Relaxed structures: GaAlSb2

In GaAlSb2, one Ga atom in 6 (site 3 of 3) was replaced by Cd, Sn or Pb. All runs used one cell of 24 atoms, in which the atoms and the lattice relaxed.

Cd substituting for Ga (site 3 of 3) in GaAlSb2 (Pmm2), 1 in 6, relaxed in r2SCAN:
24
Lattice="-4.3344 4.3719 0 -4.3344 -4.3719 0 4.3344 0 18.7136" pbc="T T T"
Ga -4.334 0 0.049
Ga 0 0 0.049
Sb -6.502 -0.028 1.614
Sb -2.167 0.028 1.614
Al -2.167 -2.186 3.126
Al -2.167 2.186 3.182
Sb -4.32 -2.186 4.71
Sb -4.349 2.186 4.71
Ga -4.334 0 6.236
Ga 0 0 6.236
Sb -6.502 -0.014 7.771
Sb -2.167 0.014 7.771
Al -2.167 -2.186 9.287
Al -2.167 2.186 9.341
Sb -0.027 -2.186 10.866
Sb 0.027 2.186 10.866
Al -4.334 0 12.423
Al 0 0 12.423
Sb 2.167 -0.064 13.969
Sb -2.167 0.064 13.969
Cd -2.167 -2.186 15.576
Ga -2.167 2.186 15.55
Sb 0.079 -2.186 17.255
Sb -0.079 2.186 17.255

Cd substituting for Ga (site 3 of 3) in GaAlSb2 (Pmm2), 1 in 6, relaxed in PBEsol:
24
Lattice="-4.3155 4.3562 0 -4.3155 -4.3562 0 4.3155 0 18.6371" pbc="T T T"
Ga -4.315 0 0.041
Ga 0 0 0.041
Sb -6.473 -0.03 1.6
Sb -2.158 0.03 1.6
Al -2.158 -2.178 3.104
Al -2.158 2.178 3.169
Sb -4.298 -2.178 4.692
Sb -4.333 2.178 4.692
Ga -4.315 0 6.209
Ga 0 0 6.209
Sb -6.473 -0.017 7.739
Sb -2.158 0.017 7.739
Al -2.158 -2.178 9.247
Al -2.158 2.178 9.308
Sb -0.029 -2.178 10.827
Sb 0.029 2.178 10.827
Al -4.315 0 12.378
Al 0 0 12.378
Sb 2.158 -0.055 13.926
Sb -2.158 0.055 13.926
Cd -2.158 -2.178 15.519
Ga -2.158 2.178 15.486
Sb 0.074 -2.178 17.176
Sb -0.074 2.178 17.176

Sn substituting for Ga (site 3 of 3) in GaAlSb2 (Pmm2), 1 in 6, relaxed in r2SCAN:
24
Lattice="-4.4191 4.396 0 -4.4191 -4.396 0 4.4191 0 18.5371" pbc="T T T"
Ga -4.419 0 0.089
Ga 0 0 0.089
Sb -6.629 -0.026 1.593
Sb -2.21 0.026 1.593
Al -2.21 -2.198 3.105
Al -2.21 2.198 3.159
Sb -4.406 -2.198 4.65
Sb -4.432 2.198 4.65
Ga -4.419 0 6.172
Ga 0 0 6.172
Sb -6.629 -0.011 7.688
Sb -2.21 0.011 7.688
Al -2.21 -2.198 9.196
Al -2.21 2.198 9.236
Sb -0.019 -2.198 10.755
Sb 0.019 2.198 10.755
Al -4.419 0 12.284
Al 0 0 12.284
Sb 2.21 -0.114 13.802
Sb -2.21 0.114 13.802
Ga -2.21 2.198 15.448
Sn -2.21 -2.198 15.49
Sb 0.149 -2.198 17.105
Sb -0.149 2.198 17.105

Sn substituting for Ga (site 3 of 3) in GaAlSb2 (Pmm2), 1 in 6, relaxed in PBEsol:
24
Lattice="-4.4063 4.3824 0 -4.4063 -4.3824 0 4.4063 0 18.4435" pbc="T T T"
Ga -4.406 0 0.088
Ga 0 0 0.088
Sb -6.609 -0.026 1.581
Sb -2.203 0.026 1.581
Al -2.203 -2.191 3.085
Al -2.203 2.191 3.144
Sb -4.391 -2.191 4.627
Sb -4.421 2.191 4.627
Ga -4.406 0 6.14
Ga 0 0 6.14
Sb -6.609 -0.012 7.645
Sb -2.203 0.012 7.645
Al -2.203 -2.191 9.147
Al -2.203 2.191 9.192
Sb -0.019 -2.191 10.702
Sb 0.019 2.191 10.702
Al -4.406 0 12.224
Al 0 0 12.224
Sb 2.203 -0.111 13.735
Sb -2.203 0.111 13.735
Sn -2.203 -2.191 15.418
Ga -2.203 2.191 15.368
Sb 0.152 -2.191 17.021
Sb -0.152 2.191 17.021

Pb substituting for Ga (site 3 of 3) in GaAlSb2 (Pmm2), 1 in 6, relaxed in r2SCAN:
24
Lattice="-4.4156 4.4033 0 -4.4156 -4.4033 0 4.4156 0 18.6257" pbc="T T T"
Ga -4.416 0 0.115
Ga 0 0 0.115
Sb -6.623 -0.046 1.629
Sb -2.208 0.046 1.629
Al -2.208 -2.202 3.117
Al -2.208 2.202 3.21
Sb -4.393 -2.202 4.684
Sb -4.439 2.202 4.684
Ga -4.416 0 6.203
Ga 0 0 6.203
Sb -6.623 -0.019 7.717
Sb -2.208 0.019 7.717
Al -2.208 -2.202 9.207
Al -2.208 2.202 9.28
Sb -0.035 -2.202 10.779
Sb 0.035 2.202 10.779
Al -4.416 0 12.311
Al 0 0 12.311
Sb 2.208 -0.152 13.821
Sb -2.208 0.152 13.821
Ga -2.208 2.202 15.499
Pb -2.208 -2.202 15.578
Sb 0.211 -2.202 17.236
Sb -0.211 2.202 17.236

Pb substituting for Ga (site 3 of 3) in GaAlSb2 (Pmm2), 1 in 6, relaxed in PBEsol:
24
Lattice="-4.4018 4.3893 0 -4.4018 -4.3893 0 4.4018 0 18.5326" pbc="T T T"
Ga -4.402 0 0.113
Ga 0 0 0.113
Sb -6.603 -0.049 1.617
Sb -2.201 0.049 1.617
Al -2.201 -2.195 3.092
Al -2.201 2.195 3.199
Sb -4.374 -2.195 4.661
Sb -4.429 2.195 4.661
Ga -4.402 0 6.171
Ga 0 0 6.171
Sb -6.603 -0.022 7.676
Sb -2.201 0.022 7.676
Al -2.201 -2.195 9.159
Al -2.201 2.195 9.236
Sb -0.034 -2.195 10.727
Sb 0.034 2.195 10.727
Al -4.402 0 12.251
Al 0 0 12.251
Sb 2.201 -0.136 13.757
Sb -2.201 0.136 13.757
Ga -2.201 2.195 15.405
Pb -2.201 -2.195 15.523
Sb 0.224 -2.195 17.15
Sb -0.224 2.195 17.15
